Orthorhombic TiIrAl4 from first principles

This crystal was modelled from TiCuAl4 (Cccm; itself made from Al2Cu by substitution) by replacing Cu by Ir.

How was it computed?
r2SCAN: meta-GGA DFT (our DFT code), gave the structure
HSE06: hybrid DFT (our DFT code), relaxed for itself
PBEsol: plane-wave DFT (our DFT code), relaxed for itself
HISS+SOC: hybrid DFT (our DFT code), relaxed for itself

Computing times, on virtual CPUs of a shared AMD EPYC server
Method | k-points | One run
r2SCAN (our DFT code) | 8×8×9 | 48 s on 1 CPU
r2SCAN (VASP) | 8×8×9 | not given
PBEsol (our DFT code) | 8×8×9 | 26 s on 1 CPU
r2SCAN+SOC (our DFT code) | 8×8×9 | 65 s on 1 CPU
MS1 (VASP) | 8×8×9 | not given
HSE06 (our DFT code) | 7×7×7 | 30 s on 4 CPUs
HISS+SOC (our DFT code) | 7×7×7 | 1.7 min on 12 CPUs
PBEsol+DMFT (w2dynamics) | 8×8×8 | not given
One run is the wall time to compute the 6-atom cell from scratch, at fixed geometry with those k-points, plus any analysis of its bands, orbitals and charges, which differs between methods. DMFT's k-points and times are for primitive cells, which can have fewer atoms, and one run covers its bands and all the iterations of its loop.

A machine-learned potential finds that this structure, once disturbed, distorts and gains at least 83 meV per atom. HSE06 tends to make a metal's bands too wide and its moments too large, so a GGA is often nearer to measurement. HISS+SOC tends to make a metal's bands too wide and its moments too large, so a GGA is often nearer to measurement. HISS is a doubly range-separated hybrid on PBE, with exact exchange only at middle range. The density of states is a broadened average over interpolated bands, and can be 20% or more from the value at the Fermi level itself.

Where are the atoms?
The crystal is orthorhombic (Cmmm). Its primitive cell in extended XYZ format, in Å:
6
Lattice="2.7043 -4.5715 0 2.7043 4.5715 0 0 0 4.4536" pbc="T T T"
Al 4.03 0 0
Al 1.352 2.286 2.227
Al 1.379 0 0
Al 1.352 -2.286 2.227
Ti 0 0 2.227
Ir 2.704 0 2.227

What does the calculation predict?
Method | Formation energy (eV/atom) | Volume per atom (Å³) | Density of states at E_F (states/eV per atom) | Highest phonon at Γ (cm⁻¹)
r2SCAN | −0.375 | 18.35 | 0.61 | n/a
HSE06 | −0.430 | 18.25 | 0.24 | 419
PBEsol | −0.303 | 18.16 | 0.70 | 416
HISS+SOC | n/a | 18.10 | 0.21 | n/a

It has no band gap in r2SCAN. It has none in HSE06 or HISS+SOC either. Dynamical mean-field theory (PBEsol+DMFT in w2dynamics; U = 3.7 eV and J = 0.57 eV on Ti d) describes the paramagnet at 600 K. Such results depend on U and J. The paramagnet is a Fermi liquid. It has a mass enhancement of 1.2 and no large unscreened d moment.

What is known of its stability?
At 0 K, PBEsol finds it unstable, with imaginary vibration at the zone centre (down to 62i cm⁻¹).